Tetragonal Ti3WPt2 from first principles

Ti3WPt2 was modelled from Ti3WIr2 (P4/mmm) by replacing Ir by Pt.

How was it computed?
r2SCAN: meta-GGA DFT (our DFT code), gave the structure
PBEsol: plane-wave DFT (our DFT code), relaxed for itself

Computing times, on virtual CPUs of a shared AMD EPYC server
Method | k-points | One run
r2SCAN (our DFT code) | 11×11×4 | 43 s on 1 CPU
PBEsol (our DFT code) | 11×11×4 | 27 s on 1 CPU
r2SCAN (our DFT code, second run) | 11×11×4 | 56 s on 1 CPU
TM (VASP) | 11×11×4 | not given
HSE06 (our DFT code) | 9×9×3 | 56 s on 2 CPUs
HISS (our DFT code) | 9×9×3 | 62 s on 2 CPUs
One run is the wall time to compute the 6-atom cell from scratch, at fixed geometry with those k-points, plus any analysis of its bands, orbitals and charges, which differs between methods.

The plasma energy is the unscreened one, from the bands' slopes on the Fermi surface, which was sampled on a fine grid of its own, and not on the k-mesh. It is not the plasmon's energy, which is shifted by transitions between bands. Among metals that have been measured, Drude fits to optical data mostly come within 10% of such values for simple and noble metals. They are up to about 40% lower for transition metals and their compounds, and lower still for strongly correlated ones. The mean over directions is a root mean square. Spin-orbit coupling can matter with Pt and W: in tests on metals with 5d elements, it lowered the plasma energy by 5% typically and 17% at most. The product ρλ of resistivity and mean free path follows from the Fermi surface alone, which was sampled on a fine grid of its own, and not on the k-mesh. It assumes one mean free path λ for all electrons, and gives neither ρ nor λ by itself. The smaller it is, the less resistivity a thin film's or wire's surfaces add. As a guide to real films it is rough: among metals that have been measured, fits to resistivity against thickness match it for some, and are larger for most, at times tenfold. The mean over directions is a harmonic one, and can be far from the value in any one direction: here the values in the basal plane and along c differ by a factor of up to 1.8. Spin-orbit coupling can matter with Pt and W: in tests on W and Pt, it raised ρλ by 10 to 25%.

Where are the atoms?
The crystal is tetragonal (P4/mmm). Its primitive cell in extended XYZ format, in Å:
6
Lattice="3.2275 0 0 0 3.2275 0 0 0 9.0395" pbc="T T T"
Ti 0 0 0
Ti 0 0 3.054
Ti 0 0 5.986
W 1.614 1.614 4.52
Pt 1.614 1.614 1.45
Pt 1.614 1.614 7.589

What is known of its stability?
At 0 K, PBEsol finds no imaginary vibration at the zone centre, though the machine-learned potential MACE-MPA-0 finds it unstable, with imaginary vibration in a supercell of 24 atoms (down to 60i cm⁻¹).

What does the calculation predict?
Property | Method and value
Formation energy (eV/atom) | r2SCAN gives −0.676, PBEsol gives −0.637
Volume per atom (Å³) | r2SCAN gives 15.69, PBEsol gives 15.38
Drude plasma energy (mean over directions), in eV | r2SCAN gives 4.63, PBEsol gives 4.65
Resistivity times mean free path, ρλ (mean over directions), in 10⁻¹⁶ Ω m² | r2SCAN gives 9.73, PBEsol gives 9.29

It has no band gap in r2SCAN. It has none in HSE06 or HISS either.